Computed properties of Ta2Mn3Co (R-3m)

This crystal was derived from Nb2Fe3Co (R-3m) by replacing Fe by Mn, then replacing Nb by Ta.

How was it computed?
We optimised the atoms and lattice with plane-wave r2SCAN in VASP, keeping the symmetry. We then ran RPA@r2SCAN (VASP) on the result. For comparison we relaxed it with PBEsol (VASP).

Computing times, on virtual CPUs of a shared AMD EPYC server
Method | k-points | One run
r2SCAN (VASP) | 10×10×10 | 3 min on 6 CPUs
PBEsol (VASP) | 10×10×10 | 2.4 min on 2 CPUs
OFR2 (VASP) | 10×10×10 | 1.9 min on 6 CPUs
SCAN (VASP) | 10×10×10 | 8.5 min on 4 CPUs
RPA@r2SCAN (VASP) | n/a | 89 min on 16 CPUs
One run is the wall time to compute the 6-atom cell from scratch, at fixed geometry with those k-points, plus any analysis of its bands, orbitals and charges, which differs between methods. The RPA's time for a cell covers about twenty starts of its program, on the primitive cell and several k-meshes, which count as one run.

The properties listed below are for a state with no moment on Co or Mn. The formation energy's elemental references include antiferromagnetic fcc Mn. The RPA's numerical error is about 5 meV per atom in a crystal with a clear gap and 15 in one without, or at times three times that, so it doesn't resolve smaller differences. Its formation energies count from magnetic elements whose own energies can be 0.1 to 0.2 eV per atom off. Optical values are for the mean permittivity over polarisations, from direct transitions, broadened by 0.1 eV or more, and lack excitons, local fields and phonons. They have a k-mesh of their own (16×16×16), which can leave them a few per cent off. Free electrons have Gaussian fillings of 0.2 eV here, and an assumed damping of 0.1 eV. In tests on known metals, the reflectance of orange or red light was typically 5 points off, but up to 30 in coloured ones such as copper and gold. A review of the runs doubts the formation energy from r2SCAN (VASP) and SCAN (VASP), as a missing or small moment may come from starting with too little spin, or none.

Where are the atoms?
The crystal is trigonal (R-3m). Its primitive cell in POSCAR format:
Ta2Mn3Co
1.0
2.3361 1.3487 4.0363
-2.3361 1.3487 4.0363
0 -2.6974 4.0363
Mn Co Ta
3 1 2
Direct
0 0 0.5
0.5 0 0
0 0.5 0
0 0 0
0.3789 0.3789 0.3789
0.6211 0.6211 0.6211

What does the calculation predict?
Property | r2SCAN | PBEsol | RPA@r2SCAN
Formation energy (eV/atom) | 0.016 | −0.282 | −0.222
Volume per atom (Å³) | 12.72 | 12.53 | n/a
Reflectance at 589 nm (%) | 60.5 | 62.3 | n/a
Refractive index at 589 nm | 3.56 | 3.51 | n/a

It has no band gap in r2SCAN, and the states at the Fermi level are mainly Mn d and Co d.

What is known of its stability?
At 0 K, the machine-learned potential SevenNet-0 finds no imaginary vibration in a supercell of 48 atoms.